Relaxed structures: IrAl

In IrAl, every Ir atom was replaced by Co, Ni, Ru or Pt. Each began in the structure of IrAl, and the atoms and the lattice relaxed within its symmetry.

NiAl (Pm-3m), held on the lattice of IrAl, spin-polarized, relaxed in PBEsol (Quantum ESPRESSO):
{"group": "Pm-3m", "cell": {"a": 2.99}, "sites": [["Al", "1a", 0, 0, 0], ["Ni", "1b", 0.5, 0.5, 0.5]]}

NiAl (Pm-3m), held on the lattice of IrAl, spin-polarized, relaxed in PBE (VASP):
{"group": "Pm-3m", "cell": {"a": 3.016}, "sites": [["Al", "1a", 0, 0, 0], ["Ni", "1b", 0.5, 0.5, 0.5]]}
